Computed properties of Zr6NO2 (Pnnm)

The starting structure is a calculated one from the Alexandria database (agm005639420).

We optimised the atoms and lattice with plane-wave r2SCAN in our DFT code, keeping the symmetry. We then ran the hybrid HSE06 (our DFT code) on the result. For comparison we relaxed it with PBEsol (our DFT code) and the machine-learned potential MACE-MPA-0.

Computing times, on virtual CPUs of a shared AMD EPYC server
Method | k-points | One run
r2SCAN (our DFT code) | 6×6×3 | 1.7 min on 1 CPU
r2SCAN (VASP) | 6×6×3 | not given
PBEsol (our DFT code) | 6×6×3 | 70 s on 1 CPU
r2SCAN (our DFT code, second run) | 6×6×3 | 76 s on 1 CPU
HSE06 (our DFT code) | 6×6×3 | 54 s on 8 CPUs
MACE-MPA-0 | n/a | under 1 s on 1 CPU
One run is the wall time to compute the 18-atom cell from scratch, at fixed geometry with those k-points, plus any analysis of its bands, orbitals and charges, which differs between methods.

HSE06 tends to make a metal's bands too wide and its moments too large, so a GGA is often nearer to measurement. The density of states is a broadened average over interpolated bands, and can be 20% or more from the value at the Fermi level itself.

Orthorhombic, Pnnm (No. 58), with a = 5.187 Å, b = 5.666 Å, c = 9.805 Å
N 2c (0, 1/2, 0)
O 4e (0, 0, 0.161)
Zr 4g (0.255, 0.175, 0), 8h (0.252, 0.160, 0.332)

Property | r2SCAN | HSE06 | PBEsol | MACE-MPA-0
Formation energy (eV/atom) | −1.774 | n/a | −1.725 | −1.637
Volume per atom (Å³) | 16.01 | n/a | 15.58 | 16.14
Bulk modulus (GPa) | n/a | n/a | 171 | 173
Density of states within 0.4 eV of E_F (states/eV per atom) | 0.55 | 0.41 | 0.60 | n/a
Shear modulus (GPa) | n/a | n/a | 102 | 79
Debye temperature from elasticity (K) | n/a | n/a | 505 | 449
Highest phonon at Γ (cm⁻¹) | n/a | n/a | 516 | 446

It has no band gap in r2SCAN, and the states at the Fermi level are mainly Zr d. It has none in HSE06 either.

At 0 K, PBEsol finds no imaginary vibration at the zone centre.